Computed properties of BaZn2Ga2 (P4/nmm)

The starting structure is that of BaZn2Sn2 (P4/nmm), with Sn replaced by Ga.

How was it computed?
PBE: plane-wave DFT (GPAW), gave the structure
PET-OMat-S: machine-learned potential, relaxed for itself

Computing times, on virtual CPUs of a shared server
Method | k-points | One run
PBE (GPAW) | 8×8×3 | 3.2 min on 2 CPUs
PET-OMat-S | n/a | under 1 s on 1 CPU
One run is the wall time to compute the 10-atom cell from scratch, at fixed geometry with those k-points, plus any analysis of its bands, orbitals and charges, which differs between methods.

The density of states is a broadened average over interpolated bands, and can be 20% or more from the value at the Fermi level itself.

Where are the atoms?
The crystal is tetragonal (P4/nmm). Its primitive cell in POSCAR format:
BaZn2Ga2
1.0
4.5163 0 0
0 4.5163 0
0 0 11.1217
Zn Ga Ba
4 4 2
Direct
0 0.5 0.3688
0.5 0 0.6312
0.5 0.5 0
0 0 0
0.5 0 0.8737
0 0.5 0.1263
0.5 0.5 0.5
0 0 0.5
0 0.5 0.7524
0.5 0 0.2476

What is known of its stability?
At 0 K, PET-OMat-S finds no imaginary vibration in a supercell of 40 atoms.

What does the calculation predict?
Method | Formation energy (eV/atom) | Volume per atom (Å³) | Bulk modulus (GPa) | Density of states at E_F (states/eV per atom)
PBE | −0.330 | 22.69 | n/a | 0.47
PET-OMat-S | −0.340 | 22.87 | 43 | n/a

It has no band gap in PBE, and the states at the Fermi level are mainly Ga p and Zn p.